Relaxed structures: K4BePAs

Films of K4BePAs with (11-20) faces were cut to different thicknesses. Each has the bulk's composition, and bare surfaces. The in-plane lattice was held at the bulk's, and all atoms relaxed.

The (11-20) surface of K4BePAs (R3m), 5.7 Å film, relaxed in PBE (GPAW):
14
Lattice="9.1447 0.0049 0 -3.4905 9.1346 0 0 0 15.8316" pbc="T T F"
K -1.688 7.198 6.109
K 7.436 1.848 6.183
K 2.491 2.769 6.505
K 3.017 6.45 6.653
As 5.394 4.326 7.096
Be -1.698 4.552 7.442
P 0.264 4.843 7.415
P 2.009 0.276 8.417
Be -3.443 9.12 8.39
As 3.649 8.893 8.735
K 4.763 1.883 9.179
K 0.746 7.336 9.327
K 5.691 6.415 9.649
K 0.057 2.63 9.723

The (11-20) surface of K4BePAs (R3m), 8.5 Å film, relaxed in PBE (GPAW):
21
Lattice="9.1447 0.0049 0 -3.4905 9.1346 0 0 0 18.6631" pbc="T T F"
K 7.317 1.431 6.426
K 3.128 6.362 6.45
Be -1.685 4.574 6.511
K -1.663 7.68 6.526
K 2.428 2.785 6.604
As 5.428 4.03 6.56
P 0.223 5.128 6.691
Be 0.09 0.027 9.332
P 2.013 0.548 9.332
K 4.918 2.029 9.332
K -0.252 3.323 9.332
K 5.815 5.796 9.332
K 0.744 7.076 9.332
As 3.715 8.611 9.332
P 0.223 5.128 11.972
K 2.428 2.785 12.059
As 5.428 4.03 12.103
K -1.663 7.68 12.137
K 7.317 1.431 12.237
Be -1.685 4.574 12.152
K 3.128 6.362 12.213

The (11-20) surface of K4BePAs (R3m), 11.3 Å film, relaxed in PBE (GPAW):
28
Lattice="9.1447 0.0049 0 -3.4905 9.1346 0 0 0 21.4947" pbc="T T F"
K 7.399 1.488 6.375
K 3.108 6.371 6.482
K -1.727 7.635 6.472
K 2.418 2.787 6.591
As 5.419 4.032 6.664
Be -1.697 4.57 6.7
P 0.208 5.125 6.865
Be 0.08 0.028 9.073
P 1.984 0.61 9.107
As 3.729 8.54 9.081
K 4.946 1.951 9.319
K 5.752 5.746 9.434
K 0.694 7.158 9.396
K -0.133 3.362 9.497
K -1.878 7.93 11.997
K 7.497 1.179 12.061
K 2.439 2.591 12.099
K 3.2 6.519 12.176
As 5.474 3.973 12.414
Be -1.665 4.595 12.422
P 0.239 5.177 12.388
P 1.953 0.558 14.629
Be 0.048 0.003 14.795
As 3.674 8.599 14.831
K 0.673 7.355 14.904
K 4.853 1.804 15.013
K 0.018 3.067 15.023
K 5.654 6.056 15.12

The (11-20) surface of K4BePAs (R3m), 14.2 Å film, relaxed in PBE (GPAW):
35
Lattice="9.1447 0.0049 0 -3.4905 9.1346 0 0 0 24.3262" pbc="T T F"
K 7.352 1.457 6.377
K 3.108 6.362 6.47
K -1.712 7.671 6.492
K 2.406 2.796 6.613
As 5.411 4.02 6.596
Be -1.707 4.571 6.599
P 0.193 5.14 6.797
As 3.728 8.528 9.146
Be 0.077 0.024 9.177
P 1.977 0.622 9.23
K 4.945 1.975 9.308
K -0.193 3.342 9.425
K 5.828 5.773 9.358
K 0.686 7.141 9.37
K 7.436 1.075 12.163
K 2.396 2.65 12.163
As 5.512 3.867 12.163
Be -1.664 4.598 12.163
P 0.209 5.276 12.163
K 3.245 6.451 12.163
K -1.757 8.03 12.163
K -0.193 3.342 14.901
K 4.945 1.975 15.018
K 5.828 5.773 14.969
K 0.686 7.141 14.956
Be 0.077 0.024 15.149
P 1.977 0.622 15.096
As 3.728 8.528 15.18
P 0.193 5.14 17.529
K 2.406 2.796 17.713
As 5.411 4.02 17.73
Be -1.707 4.571 17.727
K -1.712 7.671 17.834
K 7.352 1.457 17.949
K 3.108 6.362 17.856
